Relaxed structures from a DFT study of interstitial N in As2Se3 (C2/m)

They can include metastable forms and reference structures, such as a clean host or a free molecule. Learned potentials proposed many of the starting structures, and made any amorphous part.

A periodic cell (20 As, 1 N and 30 Se atoms, charge +2, net moment 1 μB), relaxed in HSE06:
51
Lattice="-0.8078 0 9.4708 6.8407 -9.333 0.0162 6.8407 9.333 0.0162" pbc="T T T"
Se 12.277 -0.025 0.21
Se 5.029 -5.511 0.292
Se 5.02 -1.781 0.287
Se 5.009 1.8 0.276
Se 5.014 5.511 0.282
N 2.024 -0.006 0.508
As 9.44 0.004 1.249
As 9.608 3.782 1.346
As 9.602 -3.778 1.352
As 2.629 -1.669 1.414
As 2.615 1.669 1.415
Se 7.353 0.008 2.49
Se 7.16 -7.486 2.833
Se 7.15 -3.776 2.795
Se 7.145 3.784 2.756
Se 7.159 7.473 2.832
Se 10.349 -1.928 3.194
Se 10.336 1.935 3.212
Se 3.527 3.702 3.25
Se 3.53 -3.706 3.266
Se 3.468 0 3.274
As 8.131 1.936 4.034
As 8.17 -1.962 4.082
As 8.128 5.637 4.149
As 8.139 -5.649 4.159
As 1.27 -0.004 4.241
As 4.686 -5.524 5.26
As 4.678 5.526 5.25
As 4.724 -1.946 5.389
As 11.669 0.005 5.372
As 4.728 1.944 5.397
Se 2.516 -1.94 6.229
Se 2.51 1.934 6.217
Se 9.352 -3.671 6.322
Se 9.512 0.007 6.376
Se 9.374 3.681 6.368
Se 5.788 -7.38 6.603
Se 5.78 7.377 6.596
Se 5.73 -3.751 6.666
Se 5.713 3.764 6.673
Se 5.543 0.006 6.935
As 10.279 -1.956 8.071
As 10.277 1.98 8.074
As 3.285 -3.648 8.247
As 3.494 -0.001 8.198
As 3.265 3.643 8.251
Se -0.043 -0.009 8.712
Se 7.841 -5.717 9.248
Se 7.953 -1.858 9.195
Se 7.955 1.878 9.192
Se 7.86 5.711 9.239

A periodic cell (20 As, 1 N and 30 Se atoms, charge +1), relaxed in HSE06:
51
Lattice="-0.8078 0 9.4708 6.8407 -9.333 0.0162 6.8407 9.333 0.0162" pbc="T T T"
Se 5.116 -5.384 0.234
Se 5.182 -1.702 0.206
Se 12.416 -0.204 0.24
Se 4.924 1.904 0.388
Se 5.062 5.493 0.375
N 2.134 -0.216 0.51
As 9.604 3.932 0.957
As 2.736 -1.846 1.244
As 9.23 -3.762 1.376
As 9.278 -0.18 1.531
As 2.611 1.395 1.455
Se 7.22 0.313 2.64
Se 7.118 -3.805 2.79
Se 7.224 3.873 2.832
Se 7.219 7.379 2.831
Se 7.1 -7.673 2.927
Se 10.157 -1.79 3.249
Se 3.472 3.669 3.2
Se 3.506 0.033 3.286
Se 3.642 -3.767 3.438
Se 10.425 1.946 3.405
As 8.122 2.011 4.136
As 8.133 5.635 4.224
As 8.243 -5.906 4.339
As 1.278 -0.107 4.257
As 8.104 -2.265 4.369
As 4.662 -5.781 5.046
As 4.729 -2.196 5.115
As 4.61 5.518 5.138
As 11.494 0.026 5.309
As 4.736 2.004 5.362
Se 9.214 -3.707 6.073
Se 2.448 1.934 6.121
Se 2.687 -1.836 6.236
Se 9.373 0.068 6.436
Se 9.483 3.754 6.369
Se 5.764 -7.515 6.513
Se 5.609 3.886 6.613
Se 5.643 7.316 6.637
Se 5.805 -3.709 6.665
Se 5.629 0.283 6.887
As 10.096 1.954 7.92
As 3.687 -3.635 8.076
As 3.625 0.007 8.11
As 10.624 -1.975 8.312
As 3.191 3.74 8.472
Se 0.072 0.152 8.705
Se 7.9 2.168 9.008
Se 7.942 5.825 9.057
Se 7.713 -5.457 9.257
Se 7.757 -1.785 9.407

A periodic cell (20 As, 1 N and 30 Se atoms, net moment 1 μB), relaxed in HSE06:
51
Lattice="-0.8078 0 9.4708 6.8407 -9.333 0.0162 6.8407 9.333 0.0162" pbc="T T T"
Se 5.019 -5.664 0.208
Se 11.879 0.084 0.228
Se 5.106 5.69 0.23
Se 5.082 -1.886 0.339
Se 4.985 2.009 0.381
As 9.597 0.133 1.217
As 2.813 -1.845 1.297
As 2.7 1.961 1.322
As 9.57 3.754 1.252
As 9.467 -3.502 1.487
N 7.863 -3.08 2.497
Se 7.105 7.431 2.65
Se 7.024 -7.712 2.734
Se 6.618 -4.349 2.718
Se 7.139 0.105 2.693
Se 7.08 3.756 2.654
Se 10.446 -1.733 3.137
Se 3.399 -3.702 3.236
Se 3.464 0.033 3.195
Se 10.3 1.908 3.165
Se 3.166 3.835 3.3
As 8.178 -1.84 3.881
As 1.232 -0.142 4.048
As 8.072 1.915 4.032
As 7.987 5.583 4.02
As 7.824 -5.921 4.165
As 4.799 -5.553 5.414
As 4.838 -1.815 5.382
As 11.657 0.03 5.416
As 4.809 1.913 5.44
As 4.822 5.604 5.446
Se 9.418 0.009 6.203
Se 9.448 -3.68 6.329
Se 9.429 3.802 6.283
Se 2.657 -1.799 6.363
Se 2.61 1.829 6.368
Se 5.824 -3.695 6.698
Se 5.849 0.057 6.678
Se 5.812 7.494 6.715
Se 5.733 -7.445 6.779
Se 5.737 3.76 6.84
As 3.353 0.11 8.131
As 10.159 1.91 8.06
As 3.416 -3.656 8.19
As 10.224 -1.869 8.155
As 3.334 3.889 8.292
Se 7.944 -1.826 9.167
Se 1.107 0.067 9.158
Se 7.856 1.929 9.159
Se 7.953 5.663 9.173
Se 7.841 -5.422 9.35

A periodic cell (20 As, 1 N and 30 Se atoms, charge +1, net moment 2 μB), relaxed in HSE06:
51
Lattice="-0.8078 0 9.4708 6.8407 -9.333 0.0162 6.8407 9.333 0.0162" pbc="T T T"
Se 4.978 -5.596 0.298
Se 5.158 -1.836 0.266
Se 5.155 1.843 0.263
Se 4.974 5.597 0.297
Se 11.755 -0.002 0.357
N 2.333 0 0.453
As 9.548 -3.736 1.312
As 9.465 0.001 1.296
As 9.553 3.739 1.311
As 2.854 -1.705 1.382
As 2.85 1.71 1.382
Se 7.009 0.003 2.741
Se 7.232 7.49 2.75
Se 7.236 -7.492 2.751
Se 7.087 -3.798 2.768
Se 7.088 3.799 2.764
Se 10.207 -1.865 3.15
Se 10.208 1.865 3.151
Se 3.544 -3.753 3.278
Se 3.566 0 3.301
Se 3.545 3.754 3.274
As 8.137 -5.624 4.136
As 7.992 -1.882 4.056
As 1.291 -0.001 4.138
As 7.992 1.882 4.055
As 8.132 5.625 4.132
As 4.686 -5.603 5.309
As 4.686 5.604 5.312
As 4.75 -1.988 5.362
As 11.647 -0.001 5.424
As 4.751 1.988 5.361
Se 2.581 -1.919 6.273
Se 9.428 0.002 6.324
Se 2.58 1.919 6.268
Se 9.357 -3.735 6.35
Se 9.36 3.737 6.358
Se 5.75 -3.822 6.65
Se 5.759 -7.451 6.696
Se 5.744 3.821 6.655
Se 5.757 7.45 6.7
Se 5.653 0.003 6.846
As 3.292 -3.731 8.152
As 10.155 -1.877 8.179
As 3.66 -0.001 8.196
As 10.158 1.877 8.177
As 3.287 3.726 8.155
Se 0.281 0.002 8.677
Se 7.901 -5.773 9.223
Se 7.865 -1.919 9.179
Se 7.868 1.92 9.178
Se 7.907 5.768 9.221

A periodic cell (20 As, 1 N and 30 Se atoms, charge +2, net moment 1 μB), relaxed in DD-RSH-CAM:
51
Lattice="-0.8078 0 9.4708 6.8407 -9.333 0.0162 6.8407 9.333 0.0162" pbc="T T T"
Se 12.243 -0.024 0.211
Se 5.036 -5.514 0.277
Se 5.027 -1.787 0.284
Se 5.017 1.807 0.272
Se 5.021 5.515 0.269
N 2.019 -0.006 0.523
As 9.583 -3.768 1.344
As 9.431 0.004 1.279
As 9.589 3.773 1.337
As 2.622 -1.666 1.413
As 2.607 1.665 1.415
Se 7.347 0.009 2.529
Se 7.175 -7.488 2.836
Se 7.167 -3.772 2.799
Se 7.162 3.779 2.761
Se 7.174 7.474 2.836
Se 10.365 -1.921 3.2
Se 10.354 1.928 3.216
Se 3.549 -3.701 3.275
Se 3.49 0 3.266
Se 3.547 3.696 3.259
As 8.188 -1.973 4.119
As 8.147 1.942 4.067
As 8.152 -5.654 4.181
As 8.142 5.643 4.17
As 1.294 -0.004 4.268
As 4.672 -5.525 5.24
As 4.663 5.526 5.228
As 4.707 -1.952 5.355
As 11.667 0.005 5.362
As 4.71 1.952 5.361
Se 2.496 -1.93 6.219
Se 2.49 1.924 6.207
Se 9.331 -3.678 6.3
Se 9.5 0.007 6.362
Se 9.355 3.688 6.35
Se 5.781 -7.382 6.614
Se 5.772 7.377 6.607
Se 5.713 -3.745 6.661
Se 5.695 3.759 6.667
Se 5.55 0.007 6.902
As 10.293 -1.942 8.072
As 10.29 1.966 8.072
As 3.295 -3.658 8.24
As 3.516 -0.002 8.184
As 3.275 3.653 8.247
Se -0.039 -0.01 8.724
Se 7.944 -1.861 9.208
Se 7.946 1.88 9.202
Se 7.851 5.708 9.243
Se 7.832 -5.712 9.253

A periodic cell (20 As, 1 N and 30 Se atoms, charge +1), relaxed in DD-RSH-CAM:
51
Lattice="-0.8078 0 9.4708 6.8407 -9.333 0.0162 6.8407 9.333 0.0162" pbc="T T T"
Se 12.325 -0.181 0.226
Se 5.123 -5.446 0.27
Se 5.121 -1.733 0.277
Se 5.009 1.886 0.303
Se 5.053 5.527 0.318
N 2.09 -0.172 0.515
As 9.654 3.799 1.152
As 9.387 -3.739 1.338
As 2.682 -1.803 1.301
As 9.335 -0.095 1.437
As 2.566 1.423 1.456
Se 7.244 0.26 2.559
Se 7.193 3.862 2.72
Se 7.179 -3.876 2.806
Se 7.188 7.415 2.848
Se 7.143 -7.643 2.86
Se 3.528 3.645 3.235
Se 10.213 -1.814 3.271
Se 3.493 0.013 3.291
Se 10.367 1.986 3.345
Se 3.617 -3.707 3.384
As 8.079 1.993 4.052
As 8.136 5.615 4.169
As 8.202 -5.818 4.251
As 1.293 -0.09 4.309
As 8.159 -2.266 4.369
As 4.621 -5.565 5.092
As 4.61 5.519 5.142
As 4.753 -1.979 5.31
As 11.547 0.039 5.28
As 4.659 1.996 5.321
Se 9.198 -3.734 6.097
Se 2.434 1.916 6.183
Se 2.584 -1.887 6.261
Se 9.425 0.075 6.394
Se 9.419 3.748 6.426
Se 5.784 -7.454 6.488
Se 5.785 -3.703 6.639
Se 5.623 3.843 6.606
Se 5.663 7.341 6.628
Se 5.591 0.13 6.865
As 10.234 1.935 7.949
As 3.514 -3.677 8.165
As 10.547 -1.925 8.219
As 3.588 0.012 8.166
As 3.234 3.696 8.382
Se 0.009 0.224 8.715
Se 8.003 1.982 9.122
Se 7.952 5.737 9.134
Se 7.776 -5.482 9.262
Se 7.816 -1.812 9.371

A periodic cell (20 As, 1 N and 30 Se atoms, net moment 1 μB), relaxed in DD-RSH-CAM:
51
Lattice="-0.8078 0 9.4708 6.8407 -9.333 0.0162 6.8407 9.333 0.0162" pbc="T T T"
Se 5.028 -5.659 0.206
Se 11.884 0.085 0.228
Se 5.115 5.69 0.224
Se 5.09 -1.876 0.328
Se 4.993 2.008 0.377
As 9.59 0.127 1.222
As 2.808 -1.843 1.298
As 2.697 1.961 1.327
As 9.565 3.756 1.259
As 9.468 -3.509 1.487
N 7.868 -3.078 2.493
Se 7.031 -7.707 2.734
Se 6.626 -4.343 2.714
Se 7.147 0.096 2.697
Se 7.089 3.754 2.656
Se 7.116 7.435 2.652
Se 10.458 -1.732 3.141
Se 3.412 -3.701 3.242
Se 3.481 0.034 3.202
Se 10.313 1.908 3.173
Se 3.171 3.835 3.31
As 8.186 -1.853 3.888
As 8.08 1.907 4.047
As 7.994 5.581 4.032
As 1.243 -0.138 4.064
As 7.821 -5.915 4.179
As 4.792 -5.553 5.399
As 4.831 -1.814 5.37
As 11.649 0.031 5.4
As 4.801 1.912 5.43
As 4.812 5.605 5.433
Se 9.404 0.008 6.2
Se 9.436 -3.679 6.326
Se 9.416 3.801 6.278
Se 2.645 -1.799 6.353
Se 2.598 1.837 6.364
Se 5.816 -3.697 6.699
Se 5.838 0.057 6.684
Se 5.803 7.496 6.713
Se 5.724 -7.447 6.776
Se 5.728 3.761 6.837
As 3.362 0.106 8.133
As 10.162 1.909 8.06
As 3.422 -3.658 8.183
As 10.228 -1.865 8.152
As 3.338 3.883 8.281
Se 7.939 -1.823 9.168
Se 1.1 0.068 9.161
Se 7.848 1.931 9.163
Se 7.949 5.663 9.179
Se 7.833 -5.429 9.352

A periodic cell (20 As, 1 N and 30 Se atoms, charge -3), relaxed in DD-RSH-CAM:
51
Lattice="-0.8078 0 9.4708 6.8407 -9.333 0.0162 6.8407 9.333 0.0162" pbc="T T T"
Se 5.139 -5.542 0.234
Se 5.16 -1.716 0.321
Se 11.909 -0.125 0.288
Se 4.915 1.973 0.319
Se 4.843 5.493 0.42
As 9.379 -3.652 1.232
As 9.705 3.693 1.163
As 9.684 0.118 1.324
As 2.971 -1.684 1.378
As 2.65 1.748 1.595
Se 6.729 -3.306 2.523
Se 7.049 -7.83 2.756
Se 7.212 0.225 2.823
Se 7.294 3.74 2.965
Se 7.138 7.171 2.969
Se 3.636 0.059 3.058
Se 10.248 -1.91 3.243
Se 10.606 1.849 3.179
Se 3.096 3.719 3.32
Se 3.693 -3.648 3.41
N 6.64 -4.72 3.713
As 8.011 -1.754 4.019
As 8.419 1.899 4.163
As 7.819 -5.994 4.341
As 0.806 -0.234 4.349
As 8.258 5.506 4.389
As 5.107 -5.069 4.839
As 12.107 -0.165 5.267
As 4.566 5.546 5.353
As 4.667 -1.652 5.458
As 4.557 1.919 5.476
Se 9.213 -3.724 6.287
Se 2.465 -1.845 6.374
Se 9.421 3.681 6.434
Se 9.304 0.01 6.468
Se 2.353 1.767 6.472
Se 5.805 -3.481 6.596
Se 5.831 -7.739 6.738
Se 5.603 3.725 6.721
Se 5.737 7.249 6.726
Se 5.673 0.179 6.83
As 10.357 1.799 7.764
As 3.354 -3.893 8.088
As 10.104 -1.71 8.112
As 3.352 0.115 8.273
As 3.136 3.796 8.283
Se 7.698 -5.497 9.198
Se 7.834 -1.738 9.232
Se 7.982 5.511 9.18
Se 1.024 -0.117 9.331
Se 7.925 1.908 9.321

A periodic cell (20 As, 1 N and 30 Se atoms, charge +1, net moment 2 μB), relaxed in DD-RSH-CAM:
51
Lattice="-0.8078 0 9.4708 6.8407 -9.333 0.0162 6.8407 9.333 0.0162" pbc="T T T"
Se 4.983 -5.597 0.293
Se 5.163 -1.839 0.266
Se 5.16 1.847 0.263
Se 4.98 5.597 0.292
Se 11.756 -0.002 0.356
N 2.336 0 0.455
As 9.539 -3.738 1.312
As 9.454 0.001 1.299
As 9.543 3.741 1.311
As 2.844 -1.703 1.382
As 2.84 1.707 1.382
Se 7.013 0.002 2.739
Se 7.243 -7.493 2.755
Se 7.096 -3.802 2.769
Se 7.097 3.803 2.765
Se 7.24 7.491 2.753
Se 10.218 -1.864 3.155
Se 10.22 1.864 3.156
Se 3.559 -3.75 3.279
Se 3.581 0 3.305
Se 3.56 3.751 3.276
As 7.997 -1.883 4.067
As 7.998 1.883 4.065
As 8.142 5.628 4.147
As 8.147 -5.628 4.151
As 1.301 -0.001 4.154
As 4.676 -5.603 5.297
As 4.746 -1.987 5.346
As 4.747 1.987 5.345
As 4.677 5.604 5.299
As 11.646 -0.001 5.417
Se 9.341 -3.735 6.342
Se 2.572 -1.911 6.271
Se 9.419 0.001 6.316
Se 2.57 1.912 6.265
Se 9.344 3.736 6.35
Se 5.755 -7.452 6.704
Se 5.741 -3.82 6.652
Se 5.735 3.82 6.657
Se 5.753 7.451 6.707
Se 5.656 0.003 6.835
As 3.3 -3.729 8.151
As 10.159 -1.876 8.175
As 3.662 -0.001 8.191
As 10.162 1.876 8.174
As 3.296 3.724 8.153
Se 0.28 0.002 8.681
Se 7.894 -5.774 9.226
Se 7.855 -1.917 9.181
Se 7.859 1.918 9.179
Se 7.899 5.769 9.224

A periodic cell (20 As and 30 Se atoms), relaxed in DD-RSH-CAM:
50
Lattice="-0.8078 0 9.4708 6.8407 -9.333 0.0162 6.8407 9.333 0.0162" pbc="T T T"
Se 11.894 -0.037 0.224
Se 5.067 -5.638 0.26
Se 5.061 -1.831 0.265
Se 4.978 1.921 0.275
Se 4.935 5.595 0.337
As 2.763 -1.866 1.252
As 2.655 1.822 1.306
As 9.586 3.744 1.311
As 9.494 -3.783 1.41
As 9.345 -0.012 1.426
Se 7.099 -7.538 2.714
Se 7.168 0.07 2.699
Se 7.155 3.806 2.675
Se 7.132 7.446 2.681
Se 7.129 -3.814 2.907
Se 3.467 0.006 3.143
Se 3.457 3.677 3.139
Se 3.515 -3.688 3.218
Se 10.327 -1.906 3.222
Se 10.296 1.902 3.323
As 1.235 -0.044 4.036
As 8.101 -5.721 4.148
As 8.025 1.903 4.062
As 8.106 5.629 4.064
As 8.256 -2.121 4.37
As 4.726 -5.642 5.302
As 4.757 5.595 5.325
As 4.845 -1.869 5.376
As 11.564 -0.022 5.382
As 4.81 1.871 5.413
Se 9.292 -3.761 6.11
Se 2.622 -1.865 6.296
Se 9.358 -0.004 6.306
Se 2.574 1.832 6.251
Se 9.405 3.759 6.317
Se 5.724 -7.492 6.682
Se 5.792 -3.745 6.674
Se 5.798 0.022 6.744
Se 5.713 3.789 6.745
Se 5.682 7.412 6.72
As 3.38 -3.801 8.079
As 3.356 -0.057 8.133
As 10.225 1.814 8.242
As 10.125 -1.779 8.259
As 3.293 3.701 8.266
Se 1.046 -0.063 9.134
Se 7.816 -5.6 9.227
Se 7.939 5.558 9.17
Se 7.788 -1.798 9.307
Se 7.883 1.896 9.259

A periodic cell (20 As, 1 N and 30 Se atoms, charge +3), relaxed in HSE06:
51
Lattice="-0.8078 0 9.4708 6.8407 -9.333 0.0162 6.8407 9.333 0.0162" pbc="T T T"
Se 5.03 -5.555 0.212
Se 11.955 0.012 0.164
Se 5.025 5.585 0.237
Se 4.925 -1.814 0.298
Se 4.91 1.816 0.33
As 9.52 -3.642 1.267
As 9.526 3.662 1.281
As 9.642 0.001 1.365
As 2.518 -1.981 1.508
As 2.533 1.996 1.503
Se 7.089 -3.641 2.634
Se 7.004 -7.412 2.66
Se 7.254 0.005 2.657
Se 7.112 3.648 2.66
Se 7.023 7.428 2.669
Se 3.287 0.022 3.112
Se 10.362 -1.899 3.233
Se 3.325 -3.64 3.291
Se 10.384 1.889 3.252
Se 3.305 3.661 3.272
As 7.882 -5.508 4.034
As 8.129 -1.853 4.045
As 1.083 0.015 4.006
As 8.151 1.847 4.062
As 7.913 5.514 4.058
As 4.89 -5.545 5.425
As 5.221 -1.811 5.429
As 11.666 0.009 5.356
As 5.233 1.835 5.433
As 4.933 5.555 5.448
Se 2.844 -1.593 6.111
Se 2.853 1.635 6.119
Se 9.507 -3.803 6.246
Se 9.475 3.805 6.24
Se 9.468 0 6.285
Se 5.795 -7.449 6.716
Se 5.812 7.469 6.735
Se 5.858 -3.7 6.838
Se 6.004 0.01 6.848
Se 5.894 3.711 6.851
N 2.935 0.019 6.997
As 10.256 -1.816 8.11
As 10.241 1.833 8.108
As 3.265 -3.85 8.18
As 3.268 3.884 8.182
As 2.982 0.004 8.822
Se 7.829 -5.469 9.201
Se 7.934 -1.8 9.236
Se 7.929 1.825 9.248
Se 7.818 5.482 9.239
Se 0.695 -0.013 9.361

A periodic cell (20 As, 1 N and 30 Se atoms, charge +2, atomic moments summing to 0.7 μB), relaxed in HSE06:
51
Lattice="-0.8078 0 9.4708 6.8407 -9.333 0.0162 6.8407 9.333 0.0162" pbc="T T T"
Se 12.28 -0.023 0.2
Se 5.035 -5.503 0.281
Se 5.009 -1.783 0.28
Se 5.004 1.799 0.273
Se 5.017 5.504 0.273
N 2.021 -0.004 0.512
As 9.447 0.005 1.249
As 9.608 -3.779 1.358
As 2.623 -1.668 1.417
As 2.613 1.669 1.419
As 9.615 3.787 1.351
Se 7.362 0.006 2.492
Se 7.166 -7.488 2.832
Se 7.168 -3.77 2.791
Se 7.156 3.783 2.75
Se 7.163 7.479 2.828
Se 10.359 -1.927 3.199
Se 10.351 1.933 3.215
Se 3.532 3.7 3.248
Se 3.535 -3.699 3.266
Se 3.473 -0.003 3.269
As 8.145 1.94 4.032
As 8.181 -1.959 4.085
As 8.135 5.643 4.141
As 8.145 -5.654 4.155
As 1.281 -0.005 4.247
As 4.675 -5.519 5.264
As 4.673 5.519 5.251
As 4.714 -1.944 5.396
As 11.667 0.003 5.367
As 4.716 1.942 5.399
Se 2.501 -1.937 6.228
Se 2.496 1.926 6.213
Se 9.349 -3.671 6.321
Se 9.514 0.004 6.376
Se 9.363 3.675 6.367
Se 5.781 -7.376 6.6
Se 5.774 7.373 6.596
Se 5.721 -3.748 6.671
Se 5.706 3.756 6.675
Se 5.522 0.006 6.936
As 10.278 -1.961 8.067
As 10.275 1.983 8.069
As 3.281 -3.651 8.245
As 3.477 -0.001 8.202
As 3.265 3.642 8.251
Se -0.044 -0.008 8.708
Se 7.959 -1.858 9.204
Se 7.962 1.88 9.201
Se 7.843 -5.708 9.262
Se 7.858 5.703 9.25

A periodic cell (20 As, 1 N and 30 Se atoms, charge +1), relaxed in HSE06:
51
Lattice="-0.8078 0 9.4708 6.8407 -9.333 0.0162 6.8407 9.333 0.0162" pbc="T T T"
Se 5.123 -5.395 0.242
Se 5.171 -1.696 0.199
Se 12.38 -0.212 0.233
Se 4.919 1.897 0.372
Se 5.053 5.505 0.357
N 2.126 -0.22 0.5
As 9.622 3.907 0.983
As 2.749 -1.85 1.245
As 9.266 -3.774 1.381
As 2.606 1.395 1.444
As 9.306 -0.183 1.555
Se 7.233 0.32 2.633
Se 7.123 -3.825 2.793
Se 7.231 3.883 2.813
Se 7.224 7.383 2.835
Se 7.092 -7.671 2.923
Se 3.467 3.658 3.192
Se 10.152 -1.798 3.269
Se 3.511 0.034 3.27
Se 3.646 -3.756 3.449
Se 10.417 1.967 3.4
As 8.12 2.017 4.122
As 1.286 -0.102 4.249
As 8.135 5.633 4.221
As 8.232 -5.9 4.317
As 8.098 -2.283 4.376
As 4.673 -5.739 5.07
As 4.717 -2.183 5.125
As 4.609 5.525 5.154
As 11.496 0.046 5.302
As 4.73 2.008 5.361
Se 9.204 -3.714 6.083
Se 2.453 1.943 6.125
Se 2.668 -1.846 6.251
Se 9.383 0.086 6.431
Se 9.482 3.748 6.378
Se 5.773 -7.502 6.517
Se 5.801 -3.713 6.647
Se 5.611 3.884 6.626
Se 5.635 7.328 6.634
Se 5.627 0.27 6.882
As 10.122 1.947 7.93
As 3.653 -3.65 8.079
As 3.612 0.01 8.095
As 10.585 -1.965 8.298
As 3.192 3.737 8.452
Se 0.047 0.149 8.709
Se 7.927 2.135 9.037
Se 7.963 5.813 9.057
Se 7.715 -5.45 9.254
Se 7.787 -1.788 9.416

A periodic cell (20 As, 1 N and 30 Se atoms, atomic moments summing to 0.7 μB), relaxed in HSE06:
51
Lattice="-0.8078 0 9.4708 6.8407 -9.333 0.0162 6.8407 9.333 0.0162" pbc="T T T"
Se 5.018 -5.66 0.206
Se 11.874 0.086 0.229
Se 5.104 5.69 0.232
Se 5.075 -1.892 0.338
Se 4.978 2.007 0.385
As 9.594 0.136 1.22
As 2.809 -1.845 1.297
As 2.695 1.958 1.324
As 9.571 3.754 1.254
As 9.471 -3.504 1.484
N 7.87 -3.086 2.501
Se 7.084 3.753 2.648
Se 7.109 7.427 2.647
Se 7.023 -7.712 2.731
Se 6.619 -4.355 2.721
Se 7.14 0.101 2.692
Se 10.441 -1.734 3.136
Se 3.405 -3.699 3.231
Se 3.466 0.033 3.191
Se 10.307 1.909 3.161
Se 3.166 3.832 3.3
As 8.178 -1.839 3.887
As 1.235 -0.141 4.042
As 8.079 1.913 4.026
As 7.996 5.579 4.013
As 7.827 -5.927 4.168
As 4.799 -5.548 5.412
As 4.832 -1.812 5.387
As 11.663 0.031 5.413
As 4.797 1.914 5.443
As 4.818 5.605 5.445
Se 9.428 0.012 6.203
Se 9.449 -3.679 6.336
Se 9.429 3.801 6.28
Se 2.652 -1.795 6.366
Se 2.601 1.826 6.377
Se 5.821 -3.692 6.7
Se 5.842 0.061 6.68
Se 5.808 7.494 6.72
Se 5.731 -7.44 6.778
Se 5.728 3.761 6.84
As 3.355 0.109 8.132
As 10.162 1.913 8.06
As 3.416 -3.656 8.183
As 10.225 -1.866 8.155
As 3.336 3.888 8.293
Se 7.947 -1.823 9.17
Se 1.112 0.068 9.157
Se 7.858 1.932 9.158
Se 7.956 5.661 9.175
Se 7.845 -5.42 9.348

A periodic cell (20 As, 1 N and 30 Se atoms, charge -1), relaxed in HSE06:
51
Lattice="-0.8078 0 9.4708 6.8407 -9.333 0.0162 6.8407 9.333 0.0162" pbc="T T T"
Se 5.228 5.705 0.123
Se 5.014 -5.686 0.228
Se 11.88 0.077 0.232
Se 5.081 -1.9 0.375
Se 4.987 2.023 0.383
As 9.604 0.111 1.201
As 2.819 -1.834 1.309
As 2.7 2 1.278
As 9.562 3.75 1.256
As 9.461 -3.486 1.571
N 7.875 -3.061 2.558
Se 7.016 -7.713 2.745
Se 7.146 0.122 2.701
Se 7.063 3.744 2.654
Se 7.082 7.445 2.657
Se 6.584 -4.312 2.825
Se 10.435 -1.694 3.182
Se 3.48 -0.023 3.215
Se 10.307 1.946 3.173
Se 3.348 -3.706 3.259
Se 3.133 3.785 3.346
As 8.16 -1.803 3.924
As 7.937 5.579 4.013
As 1.246 -0.138 4.051
As 8.089 1.917 4.052
As 7.79 -5.933 4.198
As 4.801 -5.538 5.435
As 4.855 -1.835 5.378
As 11.614 0.068 5.36
As 4.791 1.885 5.375
As 4.769 5.609 5.4
Se 9.389 0.041 6.171
Se 9.423 -3.685 6.346
Se 9.431 3.816 6.295
Se 2.683 -1.821 6.384
Se 2.616 1.799 6.362
Se 5.861 0.056 6.633
Se 5.788 7.515 6.622
Se 5.837 -3.695 6.735
Se 5.742 3.741 6.715
Se 5.712 -7.441 6.775
As 3.358 0.11 8.094
As 10.148 1.916 8.057
As 3.436 -3.659 8.231
As 10.259 -1.899 8.167
As 3.376 3.903 8.298
Se 1.143 0.036 9.124
Se 7.977 -1.806 9.18
Se 7.852 1.936 9.16
Se 7.971 5.661 9.171
Se 7.888 -5.5 9.298

A periodic cell (20 As, 1 N and 30 Se atoms, charge -3), relaxed in HSE06:
51
Lattice="-0.8078 0 9.4708 6.8407 -9.333 0.0162 6.8407 9.333 0.0162" pbc="T T T"
Se 5.129 -5.537 0.241
Se 5.174 -1.687 0.323
Se 11.906 -0.126 0.315
Se 4.882 1.976 0.325
Se 4.838 5.487 0.432
As 9.698 3.693 1.147
As 9.378 -3.638 1.221
As 9.692 0.144 1.336
As 3.001 -1.65 1.382
As 2.641 1.77 1.583
Se 6.729 -3.281 2.509
Se 7.033 -7.849 2.772
Se 7.204 0.224 2.816
Se 3.627 0.084 3.034
Se 7.292 3.746 2.978
Se 7.15 7.166 2.987
Se 10.223 -1.922 3.237
Se 10.572 1.836 3.182
Se 3.076 3.702 3.296
Se 3.69 -3.652 3.416
N 6.639 -4.717 3.679
As 8 -1.754 4.014
As 8.388 1.894 4.156
As 7.811 -6.017 4.323
As 0.814 -0.239 4.361
As 8.268 5.505 4.39
As 5.124 -5.033 4.824
As 12.135 -0.205 5.269
As 4.587 5.54 5.372
As 4.675 -1.628 5.471
As 4.566 1.921 5.5
Se 9.237 -3.731 6.287
Se 2.485 -1.845 6.38
Se 9.445 3.66 6.438
Se 9.317 0.002 6.481
Se 2.362 1.777 6.468
Se 5.809 -3.455 6.573
Se 5.832 -7.782 6.745
Se 5.607 3.72 6.736
Se 5.767 7.225 6.724
Se 5.666 0.187 6.852
As 10.377 1.786 7.749
As 3.327 -3.923 8.082
As 10.095 -1.692 8.13
As 3.333 0.117 8.284
As 3.121 3.811 8.29
Se 7.69 -5.477 9.179
Se 7.843 -1.738 9.214
Se 7.973 5.494 9.165
Se 1.029 -0.128 9.322
Se 7.926 1.898 9.325

A periodic cell (20 As, 1 N and 30 Se atoms, charge +1, atomic moments summing to 1.4 μB), relaxed in HSE06:
51
Lattice="-0.8078 0 9.4708 6.8407 -9.333 0.0162 6.8407 9.333 0.0162" pbc="T T T"
Se 4.971 -5.6 0.292
Se 5.154 -1.833 0.264
Se 5.153 1.843 0.26
Se 4.968 5.6 0.292
Se 11.75 -0.002 0.355
N 2.329 0 0.461
As 9.544 -3.736 1.312
As 9.462 0.001 1.297
As 9.549 3.74 1.311
As 2.856 -1.708 1.389
As 2.854 1.713 1.39
Se 7.011 0.003 2.745
Se 7.242 -7.492 2.752
Se 7.091 -3.8 2.767
Se 7.093 3.801 2.762
Se 7.239 7.488 2.751
Se 10.213 -1.866 3.144
Se 10.215 1.866 3.146
Se 3.548 -3.754 3.275
Se 3.569 -0.001 3.302
Se 3.548 3.756 3.269
As 8.001 1.885 4.049
As 8.144 -5.623 4.133
As 8.001 -1.885 4.05
As 1.296 -0.002 4.138
As 8.14 5.624 4.131
As 4.681 -5.606 5.315
As 4.681 5.607 5.319
As 4.748 -1.99 5.362
As 11.639 0 5.427
As 4.748 1.988 5.361
Se 2.579 -1.921 6.271
Se 9.42 0.001 6.322
Se 2.577 1.923 6.267
Se 9.352 -3.737 6.354
Se 9.355 3.738 6.361
Se 5.749 -3.823 6.649
Se 5.755 -7.452 6.698
Se 5.74 3.822 6.656
Se 5.75 7.452 6.703
Se 5.65 0.003 6.849
As 3.294 -3.73 8.147
As 10.154 -1.876 8.174
As 3.651 -0.001 8.196
As 10.159 1.874 8.17
As 3.288 3.726 8.152
Se 0.275 0.001 8.685
Se 7.909 -5.778 9.226
Se 7.867 -1.918 9.18
Se 7.873 1.92 9.179
Se 7.916 5.77 9.223
